Relaxed structures: W2Mo2Se7Te

One point defect at a time was put into W2Mo2Se7Te: Mo vacancy (next to 6 Se); W-on-Mo antisite (next to 3 Se and 3 Te); W vacancy (site 2 of 2). The perfect cell has 36 atoms. Its lattice was held, and the atoms relaxed.

A neutral W-on-Mo antisite (next to 3 Se and 3 Te) in W2Mo2Se7Te (P3m1), 36-atom cell, relaxed in PBE+D3(BJ) (VASP):
{"group": "P31m", "cell": {"a": 5.725, "c": 25.774}, "sites": [["Mo", "2b", "1/3", "2/3", 0.6184], ["Mo", "3c", 0, 0.3333, 0.373], ["Se", "1a", 0, 0, 0.3084], ["Se", "1a", 0, 0, 0.4377], ["Se", "1a", 0, 0, 0.8139], ["Se", "1a", 0, 0, 0.9441], ["Se", "2b", "1/3", "2/3", 0.3084], ["Se", "2b", "1/3", "2/3", 0.4377], ["Se", "2b", "1/3", "2/3", 0.8139], ["Se", "2b", "1/3", "2/3", 0.9441], ["Se", "3c", 0, "1/3", 0.1914], ["Se", "3c", 0, 0.3333, 0.0613], ["Se", "3c", 0, 0.3339, 0.554], ["Te", "3c", 0, 0.3342, 0.6925], ["W", "1a", 0, 0, 0.1263], ["W", "1a", 0, 0, 0.618], ["W", "2b", "1/3", "2/3", 0.1263], ["W", "3c", 0, 0.3333, 0.879]]}

A neutral W vacancy (site 2 of 2) in W2Mo2Se7Te (P3m1), 36-atom cell, relaxed in PBE+D3(BJ) (VASP):
{"group": "P31m", "cell": {"a": 5.725, "c": 25.774}, "sites": [["Mo", "1a", 0, 0, 0.3741], ["Mo", "2b", "1/3", "2/3", 0.3741], ["Mo", "3c", 0, 0.6657, 0.6186], ["Se", "1a", 0, 0, 0.0609], ["Se", "1a", 0, 0, 0.1908], ["Se", "1a", 0, 0, 0.555], ["Se", "2b", "1/3", "2/3", 0.0606], ["Se", "2b", "1/3", "2/3", 0.1911], ["Se", "2b", "1/3", "2/3", 0.5547], ["Se", "3c", 0, 0.6638, 0.9419], ["Se", "3c", 0, 0.6657, 0.8138], ["Se", "3c", 0, 0.6667, 0.4388], ["Se", "3c", 0, 0.6667, 0.3094], ["Te", "1a", 0, 0, 0.6928], ["Te", "2b", "1/3", "2/3", 0.6933], ["W", "2b", "1/3", "2/3", 0.8775], ["W", "3c", 0, 0.6659, 0.1259]]}
